Relaxed structures: Sr2CuO3

In Sr2CuO3, one Sr atom in 10 was replaced by Ag or Bi. All runs used one cell of 30 atoms, in which the atoms and the lattice relaxed.

Ag substituting for Sr in Sr2CuO3 (Immm), 1 in 10, relaxed in r2SCAN:
30
Lattice="7.036 -3.8864 0 5.2805 1.9494 -6.2668 5.2805 1.9494 6.2668" pbc="T T T"
Sr 10.558 0.007 -4.478
Sr 7.005 -0.026 -4.38
O 5.274 1.94 -4.357
O 10.558 0.007 -1.958
Sr 8.738 -1.926 -1.855
O 3.454 0.032 -1.913
O 14.004 -0.049 -1.906
O 7.112 0.063 -1.906
Sr 5.264 1.905 -1.846
Sr 8.816 1.996 -1.846
Cu 7.05 -3.879 -0.011
O 7.107 -1.938 0.026
O 10.559 -1.938 -0.009
Cu 3.505 -0.005 -0.011
Cu 7.049 0.005 -0.006
Cu 10.558 0.007 -0.046
Cu 14.068 0.01 -0.006
O 7.04 1.951 0.025
O 10.557 1.953 -0.009
O 14.009 1.953 0.026
O 10.558 0.007 1.849
Sr 8.831 -1.909 1.886
Sr 12.298 -1.899 1.881
O 3.526 0.012 1.91
O 7.032 0.005 1.907
O 14.084 0.01 1.907
Sr 8.818 1.914 1.881
Sr 7.098 -0.009 4.412
O 5.346 1.92 4.354
Ag 10.558 0.007 4.477

Ag substituting for Sr in Sr2CuO3 (Immm), 1 in 10, relaxed in PBEsol:
30
Lattice="6.9854 -3.8683 0 5.2428 1.9408 -6.2149 5.2428 1.9408 6.2149" pbc="T T T"
Sr 10.483 0.008 -4.441
Sr 6.953 -0.027 -4.344
O 5.236 1.931 -4.314
O 10.483 0.008 -1.952
O 3.43 0.031 -1.904
O 13.904 -0.047 -1.898
O 7.061 0.063 -1.898
Sr 8.673 -1.916 -1.841
Sr 5.226 1.898 -1.832
Sr 8.754 1.987 -1.832
Cu 6.998 -3.862 -0.01
O 7.056 -1.929 0.029
O 10.483 -1.928 -0.008
Cu 3.482 -0.004 -0.01
Cu 6.997 0.005 -0.007
Cu 10.483 0.008 -0.048
Cu 13.969 0.011 -0.007
O 6.99 1.942 0.025
O 10.483 1.944 -0.008
O 13.909 1.945 0.029
O 10.483 0.008 1.843
Sr 8.769 -1.898 1.871
Sr 12.209 -1.887 1.865
O 3.501 0.013 1.901
O 6.981 0.006 1.898
O 13.984 0.011 1.898
Sr 8.756 1.903 1.865
O 5.307 1.912 4.311
Sr 7.05 -0.008 4.374
Ag 10.483 0.008 4.448

Bi substituting for Sr in Sr2CuO3 (Immm), 1 in 10, relaxed in r2SCAN:
30
Lattice="6.9873 -3.8892 0 5.2423 1.9478 -6.3932 5.2423 1.9478 6.3932" pbc="T T T"
Cu 5.259 1.941 -6.367
Sr 10.483 0.004 -4.565
Sr 6.971 -0.011 -4.513
O 5.26 1.938 -4.404
O 10.483 0.004 -2.138
O 3.55 -0.056 -1.97
O 6.927 -0.074 -1.968
O 14.04 0.082 -1.968
Sr 8.752 -1.935 -1.894
Sr 12.22 -1.939 -1.888
Sr 8.746 1.947 -1.888
Cu 10.483 0.004 -0.104
O 7.055 -1.949 0.019
O 10.491 -1.896 -0.006
Cu 3.478 0.008 0.026
Cu 6.999 -0.004 0.006
Cu 13.968 0.012 0.006
O 6.99 1.948 -0.044
O 10.476 1.903 -0.006
O 13.912 1.957 0.019
Sr 8.753 -1.929 1.88
Sr 12.227 -1.931 1.857
Sr 8.74 1.939 1.857
O 3.477 0.012 1.989
O 6.997 0.022 1.97
O 13.969 -0.014 1.97
O 10.483 0.004 2.311
O 12.174 -1.884 4.423
Sr 6.972 -0.005 4.5
Bi 10.483 0.004 4.497

Bi substituting for Sr in Sr2CuO3 (Immm), 1 in 10, relaxed in PBEsol:
30
Lattice="6.9189 -3.9136 0 5.1898 1.958 -6.2784 5.1898 1.958 6.2784" pbc="T T T"
Sr 6.922 0.001 -4.447
Sr 10.379 0.001 -4.433
O 5.201 1.962 -4.312
O 6.855 -0.059 -1.957
O 10.379 0.001 -1.976
O 13.904 0.062 -1.957
O 3.517 -0.047 -1.95
Sr 12.1 -1.955 -1.842
Sr 8.649 -1.947 -1.847
Sr 8.659 1.958 -1.842
O 3.516 -1.956 -0.027
O 6.863 -1.958 -0.027
O 10.365 -1.943 -0.003
Cu 3.474 0.008 0.017
Cu 6.897 0.005 0.007
Cu 10.379 0.001 -0.006
Cu 13.861 -0.002 0.007
O 10.393 1.946 -0.003
O 6.92 1.958 -0.025
Cu 10.366 3.909 0.017
Sr 8.647 -1.956 1.831
Sr 12.107 -1.95 1.829
Sr 8.651 1.953 1.829
O 3.449 -0.003 1.966
O 6.923 0.005 1.961
O 10.379 0.001 2.042
O 13.836 -0.002 1.961
O 12.052 -1.908 4.328
Sr 6.92 -0.008 4.431
Bi 10.379 0.001 4.427
